Relaxed structures: CuCl2

Sheets with different numbers of (001) layers were taken from layered CuCl2, stacked as in the bulk. Each sheet stands free in vacuum, and its atoms and in-plane lattice relaxed.

A sheet of CuCl2 (C2/m), 1 layer, spin-polarized, relaxed in PBE+D3(BJ) (VASP):
3
Lattice="3.3116 0 0 -1.6558 3.4244 0 0 0 15.734" pbc="T T F"
Cl 1.656 0.755 6.485
Cu 0 0 7.867
Cl 0 2.67 9.249

A sheet of CuCl2 (C2/m), 2 layers, spin-polarized, relaxed in PBE+D3(BJ) (VASP):
6
Lattice="3.3122 0 0 -1.6561 3.4221 0 0 0 21.4088" pbc="T T F"
Cl 1.656 0.75 6.439
Cu 1.656 3.414 7.82
Cl 0 2.652 9.194
Cl 0 0.591 12.215
Cu 0 3.251 13.589
Cl 1.656 2.493 14.97

A sheet of CuCl2 (C2/m), 3 layers, spin-polarized, relaxed in PBE+D3(BJ) (VASP):
9
Lattice="3.3131 0 0 -1.6565 3.4203 0 0 0 27.0837" pbc="T T F"
Cl 1.657 0.761 6.42
Cu 0 0.002 7.8
Cl 0 2.659 9.173
Cl 0 0.591 12.172
Cu 0 3.241 13.542
Cl 1.657 2.472 14.912
Cl 1.657 0.403 17.911
Cu 1.657 3.06 19.283
Cl 0 2.301 20.663
